Computed properties of Ca3Sc2O7 (I4/mmm)

This crystal was built from Ba3Sc2O7 (I4/mmm) by replacing Ba by Ca.

r2SCAN: meta-GGA DFT (VASP), gave the structure
PBEsol: plane-wave DFT (VASP), relaxed for itself
MACE-MPA-0: machine-learned potential, relaxed for itself

Computing times, on virtual CPUs of a shared Intel Xeon server
Method | k-points | One run
r2SCAN (VASP) | 7×7×7 | 2.8 min on 4 CPUs
PBEsol (VASP) | 7×7×7 | 5.2 min on 1 CPU
LAK (VASP) | 7×7×7 | 2.8 min on 8 CPUs
SCAN+rVV10 (VASP) | 7×7×7 | 4.3 min on 8 CPUs
MACE-MPA-0 | n/a | under 1 s on 1 CPU
One run is the wall time to compute the 12-atom cell from scratch, at fixed geometry with those k-points, plus any analysis of its bands, orbitals and charges, which differs between methods.

A machine-learned potential finds that this structure, once disturbed, distorts and gains at least 91 meV per atom. Optical values are for the mean permittivity over polarisations, from direct transitions, broadened by 0.1 eV or more, and lack excitons, local fields and phonons. They have a k-mesh of their own (10×10×10), which can leave them a few per cent off. Free electrons have Gaussian fillings of 0.2 eV here, and an assumed damping of 0.1 eV. In tests on transparent crystals, the index at 589 nm was typically 11% too high in PBEsol and 6% too high in r2SCAN. In tests on known metals, the reflectance of orange or red light was typically 5 points off, but up to 30 in coloured ones such as copper and gold.

The crystal is tetragonal (I4/mmm). Its primitive cell in fractional coordinates:
a, b, c = 4.063, 4.063, 10.338 Å; α, β, γ = 101.33°, 78.67°, 90°
O 0.5 0.5 0
O 0.2925 0.7075 0.415
O 0.7075 0.2925 0.585
O 0.6026 0.8974 0.7949
O 0.3974 0.1026 0.2051
O 0.1026 0.3974 0.7949
O 0.8974 0.6026 0.2051
Sc 0.3973 0.6027 0.2054
Sc 0.6027 0.3973 0.7946
Ca 0 0 0
Ca 0.1808 0.8192 0.6383
Ca 0.8192 0.1808 0.3617

At 0 K, MACE-MPA-0 finds it unstable, with imaginary vibration at the zone centre (down to 157i cm⁻¹).

Formation energy (eV/atom): r2SCAN gives −2.958, PBEsol gives −2.798, MACE-MPA-0 gives −2.869
Volume per atom (Å³): r2SCAN gives 13.66, PBEsol gives 13.42, MACE-MPA-0 gives 13.87
Reflectance at 589 nm (%): r2SCAN gives 1.3, PBEsol gives 1.6
Refractive index at 589 nm: r2SCAN gives 1.05, PBEsol gives 1.17

It has no band gap in r2SCAN, and the states at the Fermi level are mainly O p. The hybrid HSE06 in the program VASP has no result, as it failed a test of convergence.